Orthorhombic RhPtO4 from first principles

RhPtO4 was built from IrPtO4 (Cmmm; itself made from IrO2 by substitution) by replacing Ir by Rh.

Structure relaxed by PBEsol in the program VASP. Also run on that structure: LAK (VASP). Relaxed separately: the machine-learned potential SevenNet-0.

Computing times, on virtual CPUs of a shared server
Method | k-points | One run
PBEsol (VASP) | 8×8×11 | 1.9 min on 1 CPU
LAK (VASP) | 8×8×11 | 4.1 min on 2 CPUs
SevenNet-0 | n/a | under 1 s on 1 CPU
One run is the wall time to compute the 6-atom cell from scratch, at fixed geometry with those k-points, plus any analysis of its bands, orbitals and charges, which differs between methods.

The density of states is a broadened average over interpolated bands, and can be 20% or more from the value at the Fermi level itself.

The crystal is orthorhombic (Cmmm). Its primitive cell in POSCAR format:
RhPtO4
1.0
3.1685 -3.1897 0
3.1685 3.1897 0
0 0 3.1283
O Rh Pt
4 1 1
Direct
0.3067 0.6933 0
0.8099 0.8099 0.5
0.6933 0.3067 0
0.1901 0.1901 0.5
0 0 0
0.5 0.5 0.5

Formation energy (eV/atom): PBEsol gives −0.752
Volume per atom (Å³): PBEsol gives 10.54, SevenNet-0 gives 11.13
Bulk modulus (GPa): SevenNet-0 gives 229
Density of states at E_F (states/eV per atom): PBEsol gives 0.65, LAK gives 0.58

It has no band gap in PBEsol, and the states at the Fermi level are mainly Rh d, O p and Pt d.

At 0 K, SevenNet-0 finds no imaginary vibration in a supercell of 48 atoms.